Relaxed structures: InGaS2

Biaxial strain was applied to a sheet of InGaS2 in its plane. Positive strain is tensile. Only the atoms relaxed in the strained cells.

A sheet of InGaS2, -3% biaxial strain in its plane, relaxed in PBEsol (Quantum ESPRESSO):
4
Lattice="3.5819 0 0 -1.7909 3.102 0 0 0 17.8555" pbc="T T F"
S 0 0 6.422
Ga 0 2.068 7.508
In 0 2.068 10.113
S 0 0 11.45

A sheet of InGaS2, -1.5% biaxial strain in its plane, relaxed in PBEsol (Quantum ESPRESSO):
4
Lattice="3.6372 0 0 -1.8186 3.15 0 0 0 17.8555" pbc="T T F"
S 0 0 6.448
Ga 0 2.1 7.509
In 0 2.1 10.116
S 0 0 11.421

A sheet of InGaS2, +1.5% biaxial strain in its plane, relaxed in PBEsol (Quantum ESPRESSO):
4
Lattice="3.748 0 0 -1.874 3.2459 0 0 0 17.8555" pbc="T T F"
S 0 0 6.5
Ga 0 2.164 7.511
In 0 2.164 10.123
S 0 0 11.361

A sheet of InGaS2, +3% biaxial strain in its plane, relaxed in PBEsol (Quantum ESPRESSO):
4
Lattice="3.8034 0 0 -1.9017 3.2939 0 0 0 17.8555" pbc="T T F"
S 0 0 6.526
Ga 0 2.196 7.511
In 0 2.196 10.126
S 0 0 11.331
